Computed properties of Cs4Pb4Br11Cl (Pm)

This crystal was modelled from CsPbBr3 (Pnma) by replacing 8.33% of the Br by Cl in an ordered pattern.

We optimised the atoms and lattice with plane-wave PBEsol in GPAW, keeping the symmetry. We then ran the hybrid r2SCAN0 (VASP) on the result.

Computing times, on virtual CPUs of a shared server
Method | k-points | One run
PBEsol (GPAW) | 2×5×1 | 5.1 min on 4 CPUs
MS2 (VASP) | 2×5×1 | not given
r2SCAN0 (VASP) | 1×3×1 | not given
One run is the wall time to compute the 20-atom cell from scratch, at fixed geometry with those k-points, plus any analysis of its bands, orbitals and charges, which differs between methods.

The r2SCAN0 k-mesh misses a band edge, which was reached by a step of 0.12 eV along the PBEsol bands. Spin-orbit coupling is left out of the properties listed below, though the crystal holds Pb. The formation energy's elemental references include the Br2 molecule.

The crystal is monoclinic (Pm). Its primitive cell in POSCAR format:
Cs4Pb4Br11Cl
1.0
9.6553 0 0.0084
0 4.5392 0
0.014 0 16.6058
Cl Br Cs Pb
1 11 4 4
Direct
0.5225 0.25 0.6077
0.1984 0.75 0.7134
0.6611 0.25 0.0005
0.1666 0.25 0.5007
0.8368 0.75 0.5028
0.97 0.75 0.1124
0.3014 0.25 0.2133
0.6985 0.75 0.7856
0.0302 0.25 0.8867
0.4696 0.75 0.3872
0.3394 0.75 0.998
0.7999 0.25 0.2895
0.9127 0.25 0.6715
0.4162 0.25 0.825
0.5864 0.75 0.1725
0.0855 0.75 0.3294
0.8365 0.75 0.938
0.1647 0.25 0.061
0.6604 0.25 0.4411
0.343 0.75 0.5636

At 0 K, the machine-learned potential PET-OMAD-S+D3(BJ) finds no imaginary vibration in a supercell of 80 atoms.

Method | Band gap (eV) | Formation energy (eV/atom) | Volume per atom (Å³)
PBEsol | 2.75 | −1.444 | 36.39
r2SCAN0 | 4.68 | n/a | n/a

In PBEsol the gap is indirect; the valence edge is mainly Br p and Pb s; the conduction edge is mainly Pb p.

The measured band gap is 2.358 eV (Mastej et al., 2025; on samples of about this composition whose sites are disordered), while r2SCAN0 gives 4.68 eV.